Computed properties of Bi3O4Br (P4/mmm)

The starting structure is Materials Project mp-866311.

We optimised the atoms and lattice with plane-wave r2SCAN in VASP, keeping the symmetry. For comparison we relaxed it with the hybrid HSE06 (VASP), PBEsol (VASP) and the machine-learned potential MACE-MPA-0.

Computing times, on virtual CPUs of a shared Intel Xeon server
Method | k-points | One run
r2SCAN (VASP) | 7×7×3 | 2.4 min on 1 CPU
PBEsol (VASP) | 7×7×3 | 65 s on 1 CPU
LAK (VASP) | 7×7×3 | 2.6 min on 1 CPU
DD-RSH-CAM (VASP) | 4×4×2 | 2.5 min on 12 CPUs
HSE06 (VASP) | 4×4×2 | 2.7 min on 16 CPUs
MACE-MPA-0 | n/a | under 1 s on 1 CPU
One run is the wall time to compute the 8-atom cell from scratch, at fixed geometry with those k-points, plus any analysis of its bands, orbitals and charges, which differs between methods. One run of DD-RSH-CAM (VASP) leaves out the run for its permittivity. Semilocal runs correct the energies, forces and stresses of HSE06 (VASP) for a coarse k-mesh, and a single run's time leaves them out.

Spin-orbit coupling is left out of the properties listed below, though the crystal holds Bi. The formation energy's elemental references include the Br2 molecule. The HSE06 k-mesh is coarse, which can put its gap about 0.05 eV off.

Property | Method and value
Band gap (eV) | r2SCAN gives 1.36, HSE06 gives 2.08, PBEsol gives 0.78
Formation energy (eV/atom) | r2SCAN gives −1.344, HSE06 gives −1.182, PBEsol gives −1.311, MACE-MPA-0 gives −1.392
Volume per atom (Å³) | r2SCAN gives 18.22, HSE06 gives 18.12, PBEsol gives 17.77, MACE-MPA-0 gives 18.88
Mean static permittivity | PBEsol gives 34.1
Bulk modulus (GPa) | r2SCAN gives 69, PBEsol gives 67, MACE-MPA-0 gives 72
Harmonic-mean electron mass (m_e) | r2SCAN gives 0.278, HSE06 gives 0.275, PBEsol gives 0.250
Harmonic-mean hole mass (m_e) | r2SCAN gives 3.06, HSE06 gives 3.23
Mean electronic permittivity | PBEsol gives 6.84
Shear modulus (GPa) | r2SCAN gives 35, PBEsol gives 35, MACE-MPA-0 gives 22

In r2SCAN the gap is indirect; the valence edge is mainly O p and Bi s; the conduction edge is mainly Bi p.

At 0 K, PBEsol finds no imaginary vibration at the zone centre.

The crystal is tetragonal (P4/mmm). Its primitive cell in extended XYZ format, in Å:
8
Lattice="3.9487 0 0 0 3.9487 0 0 0 9.3497" pbc="T T T"
O 0 1.974 1.485
O 0 1.974 7.865
O 1.974 0 1.485
O 1.974 0 7.865
Br 0 0 4.675
Bi 0 0 0
Bi 1.974 1.974 2.563
Bi 1.974 1.974 6.787